Relaxed structures: SnSb2Te4

In SnSb2Te4, one Sb atom in 8 was replaced by Al, Ga or Mo. All runs used one cell of 28 atoms, in which the atoms and the lattice relaxed.

Al substituting for Sb in SnSb2Te4 (R-3m), 1 in 8, relaxed in r2SCAN+rVV10:
{"group": "R3m", "cell": {"a": 8.608, "c": 42.005}, "sites": [["Al", "3a", 0, 0, 0.9218], ["Sb", "3a", 0, 0, 0.0742], ["Sb", "9b", 0.0006, 0.5003, 0.075], ["Sb", "9b", 0.1668, 0.3337, 0.2592], ["Sn", "3a", 0, 0, 0.4994], ["Sn", "9b", 0.001, 0.5005, 0.5009], ["Te", "3a", 0, 0, 0.2115], ["Te", "3a", 0, 0, 0.3681], ["Te", "3a", 0, 0, 0.6322], ["Te", "3a", 0, 0, 0.7885], ["Te", "9b", 0.0258, 0.5129, 0.6278], ["Te", "9b", 0.1669, 0.3337, 0.702], ["Te", "9b", 0.1675, 0.335, 0.1228], ["Te", "9b", 0.1748, 0.3496, 0.547]]}

Al substituting for Sb in SnSb2Te4 (R-3m), 1 in 8, relaxed in rVV10:
{"group": "R3m", "cell": {"a": 8.811, "c": 41.884}, "sites": [["Al", "3a", 0, 0, 0.5756], ["Sb", "3a", 0, 0, 0.4276], ["Sb", "9b", 0.0001, 0.5, 0.5724], ["Sb", "9b", 0.1673, 0.3347, 0.7606], ["Sn", "3a", 0, 0, 0.0001], ["Sn", "9b", 0.1673, 0.3345, 0.3326], ["Te", "3a", 0, 0, 0.135], ["Te", "3a", 0, 0, 0.2874], ["Te", "3a", 0, 0, 0.7127], ["Te", "3a", 0, 0, 0.8652], ["Te", "9b", 0.001, 0.5005, 0.134], ["Te", "9b", 0.0029, 0.5014, 0.7114], ["Te", "9b", 0.0176, 0.5088, 0.2851], ["Te", "9b", 0.1789, 0.3579, 0.2027]]}

Ga substituting for Sb in SnSb2Te4 (R-3m), 1 in 8, relaxed in r2SCAN+rVV10:
{"group": "R3m", "cell": {"a": 8.598, "c": 41.866}, "sites": [["Ga", "3a", 0, 0, 0.0718], ["Sb", "3a", 0, 0, 0.9234], ["Sb", "9b", 0.0006, 0.5003, 0.9262], ["Sb", "9b", 0.0015, 0.5008, 0.0747], ["Sn", "3a", 0, 0, 0.4962], ["Sn", "9b", 0.0007, 0.5003, 0.5002], ["Te", "3a", 0, 0, 0.2121], ["Te", "3a", 0, 0, 0.368], ["Te", "3a", 0, 0, 0.6334], ["Te", "3a", 0, 0, 0.7889], ["Te", "9b", 0.0019, 0.501, 0.632], ["Te", "9b", 0.0022, 0.5011, 0.2111], ["Te", "9b", 0.0094, 0.5047, 0.7875], ["Te", "9b", 0.1736, 0.3472, 0.7037]]}

Ga substituting for Sb in SnSb2Te4 (R-3m), 1 in 8, relaxed in rVV10:
{"group": "R3m", "cell": {"a": 8.81, "c": 41.803}, "sites": [["Ga", "3a", 0, 0, 0.9307], ["Sb", "3a", 0, 0, 0.0748], ["Sb", "9b", 0.0006, 0.5003, 0.0717], ["Sb", "9b", 0.0007, 0.5003, 0.9276], ["Sn", "3a", 0, 0, 0.5044], ["Sn", "9b", 0.0007, 0.5003, 0.4998], ["Te", "3a", 0, 0, 0.2121], ["Te", "3a", 0, 0, 0.3636], ["Te", "3a", 0, 0, 0.6348], ["Te", "3a", 0, 0, 0.7867], ["Te", "9b", 0.0069, 0.5034, 0.6331], ["Te", "9b", 0.1675, 0.335, 0.6986], ["Te", "9b", 0.1677, 0.3353, 0.1208], ["Te", "9b", 0.1705, 0.341, 0.5461]]}

Mo substituting for Sb in SnSb2Te4 (R-3m), 1 in 8, spin-polarized, relaxed in r2SCAN+rVV10:
{"group": "R3m", "cell": {"a": 8.617, "c": 41.915}, "sites": [["Mo", "3a", 0, 0, 0.5788], ["Sb", "3a", 0, 0, 0.4272], ["Sb", "9b", 0.1669, 0.3338, 0.7583], ["Sb", "9b", 0.1673, 0.3345, 0.9072], ["Sn", "3a", 0, 0, 0.0025], ["Sn", "9b", 0.1677, 0.3354, 0.332], ["Te", "3a", 0, 0, 0.1314], ["Te", "3a", 0, 0, 0.2884], ["Te", "3a", 0, 0, 0.7112], ["Te", "3a", 0, 0, 0.8679], ["Te", "9b", 0.0005, 0.5003, 0.7106], ["Te", "9b", 0.0199, 0.51, 0.2856], ["Te", "9b", 0.167, 0.3339, 0.4651], ["Te", "9b", 0.179, 0.3581, 0.2055]]}

Mo substituting for Sb in SnSb2Te4 (R-3m), 1 in 8, spin-polarized, relaxed in rVV10:
{"group": "R3m", "cell": {"a": 8.82, "c": 41.759}, "sites": [["Mo", "3a", 0, 0, 0.4235], ["Sb", "3a", 0, 0, 0.5709], ["Sb", "9b", 0.0009, 0.5005, 0.428], ["Sb", "9b", 0.001, 0.5005, 0.5728], ["Sn", "3a", 0, 0, 0.9978], ["Sn", "9b", 0.0021, 0.501, 0.0011], ["Te", "3a", 0, 0, 0.1347], ["Te", "3a", 0, 0, 0.2876], ["Te", "3a", 0, 0, 0.7127], ["Te", "3a", 0, 0, 0.8657], ["Te", "9b", 0.0269, 0.5134, 0.1302], ["Te", "9b", 0.1669, 0.3338, 0.1988], ["Te", "9b", 0.1675, 0.3351, 0.622], ["Te", "9b", 0.1782, 0.3563, 0.0495]]}
